Relaxed structures: Cu2CdSiS4

In Cu2CdSiS4, one Cu atom in 8 was replaced by Ge or Sn. All runs used one cell of 32 atoms, in which the atoms and the lattice relaxed.

Ge substituting for Cu in Cu2CdSiS4 (Pmn21), 1 in 8, spin-polarized, relaxed in r2SCAN:
32
Lattice="-0.004 -6.5863 6.3113 -0.0125 6.5912 6.3163 -7.5777 0.0063 6.3254" pbc="T T T"
Cd -0.088 -2.403 3.077
Cu -1.865 1.093 3.176
S -2.042 -1.068 4.012
Cu -5.638 -1.177 6.333
Cu -1.62 -1.033 6.269
Cd -3.791 2.364 6.341
Si -0.035 -4.638 6.421
S -0.044 4.252 6.849
S -1.726 -5.701 7.184
S -0.234 -2.67 7.187
S -5.836 1.005 7.152
S -1.692 1.106 7.19
S -3.664 -1.913 7.265
Si -3.723 -2.12 9.4
Cu -5.639 1.176 9.445
Cu -1.901 1.168 9.48
Si -3.761 4.476 9.528
S -5.513 -1.092 9.962
S -3.71 -4.173 10.081
S -3.785 2.391 10.116
S -2.121 -1.014 10.312
S -5.442 5.567 10.351
S -7.538 1.918 10.558
Ge -6.388 -0.838 12.341
Cu -2 -1.22 12.606
Si -7.575 2.166 12.7
Cd -3.668 2.329 12.651
S -5.837 1.343 13.643
S -3.859 -1.947 13.73
Cu -5.631 1.188 15.931
Cd -7.555 -2.283 16.03
S -7.586 1.926 16.904

Ge substituting for Cu in Cu2CdSiS4 (Pmn21), 1 in 8, spin-polarized, relaxed in PBEsol (doubtful):
32
Lattice="-0.0154 -6.4825 6.2536 -0.0245 6.5368 6.3103 -7.4992 0.0313 6.3076" pbc="T T T"
Cd -0.086 -2.395 3.019
Cu -1.83 1.082 3.162
S -1.969 -1.041 4.002
Cu -1.617 -0.983 6.242
Cu -5.6 -1.132 6.325
Cd -3.751 2.431 6.316
Si -0.036 -4.557 6.373
S -0.09 4.261 6.812
S -1.734 -5.612 7.144
S -0.225 -2.572 7.146
S -5.741 1.016 7.147
S -3.624 -1.858 7.191
S -1.72 1.115 7.178
Si -3.671 -2.079 9.333
Cu -5.575 1.168 9.417
Cu -1.898 1.193 9.441
Si -3.73 4.477 9.496
S -5.466 -1.069 9.912
S -3.656 -4.13 10.028
S -3.757 2.375 10.071
S -2.087 -0.958 10.264
S -5.398 5.558 10.367
S -7.447 1.895 10.521
Ge -6.317 -0.766 12.294
Cu -2.076 -1.16 12.539
Cd -3.665 2.345 12.581
Si -7.518 2.188 12.665
S -3.985 -1.773 13.61
S -5.783 1.38 13.637
Cu -5.581 1.242 15.891
Cd -7.471 -2.211 15.961
S -7.523 1.946 16.831

Sn substituting for Cu in Cu2CdSiS4 (Pmn21), 1 in 8, relaxed in r2SCAN:
32
Lattice="-0.0004 -6.5888 6.3567 -0.0232 6.638 6.4081 -7.5401 0.0371 6.3995" pbc="T T T"
Cd -0.155 -2.494 3.012
Cu -1.837 1.072 3.221
S -1.979 -1.081 4.085
Cu -1.549 -0.97 6.343
Cu -5.593 -1.14 6.405
Cd -3.78 2.455 6.381
Si -0.037 -4.651 6.505
Si -0.022 2.228 6.468
S -0.1 4.328 6.878
S -5.786 1.042 7.231
S -1.729 -5.721 7.262
S -0.242 -2.702 7.324
S -3.597 -1.896 7.289
S -1.712 1.176 7.293
Si -3.699 -2.104 9.426
Cu -5.599 1.201 9.537
Cu -1.9 1.235 9.589
Si -3.738 4.532 9.692
S -5.529 -1.118 9.862
S -3.655 -4.145 10.162
S -3.784 2.434 10.267
S -2.142 -0.972 10.395
S -5.42 5.631 10.508
S -7.483 1.941 10.726
Sn -6.249 -0.8 12.458
Cu -2.08 -1.161 12.7
Cd -3.662 2.377 12.802
S -3.904 -1.883 13.91
S -5.834 1.535 13.9
Cd -7.528 -2.25 16.249
Cu -5.596 1.259 16.185
S -7.56 1.989 17.151

Sn substituting for Cu in Cu2CdSiS4 (Pmn21), 1 in 8, relaxed in PBEsol:
32
Lattice="-0.0205 -6.5047 6.2973 -0.0362 6.5635 6.3588 -7.5129 0.0377 6.3647" pbc="T T T"
Cd -0.166 -2.471 2.983
Cu -1.816 1.065 3.198
S -1.953 -1.05 4.065
Cu -1.644 -0.982 6.312
Cd -3.759 2.434 6.347
Si -0.055 -4.577 6.442
Cu -5.612 -1.118 6.377
Si -0.031 2.206 6.416
S -0.131 4.313 6.822
S -1.745 -5.649 7.214
S -3.624 -1.869 7.211
S -5.752 1.034 7.204
S -1.721 1.135 7.238
S -0.277 -2.616 7.252
Si -3.684 -2.093 9.357
Cu -5.586 1.176 9.487
Cu -1.905 1.225 9.505
Si -3.733 4.487 9.612
S -5.521 -1.111 9.794
S -3.638 -4.136 10.098
S -3.774 2.375 10.176
S -2.132 -0.942 10.319
S -5.417 5.576 10.458
S -7.45 1.902 10.633
Sn -6.253 -0.74 12.354
Cu -2.124 -1.135 12.596
Cd -3.672 2.345 12.686
S -3.965 -1.813 13.751
S -5.809 1.543 13.833
Cd -7.516 -2.214 16.124
Cu -5.588 1.255 16.084
S -7.55 1.954 17.001
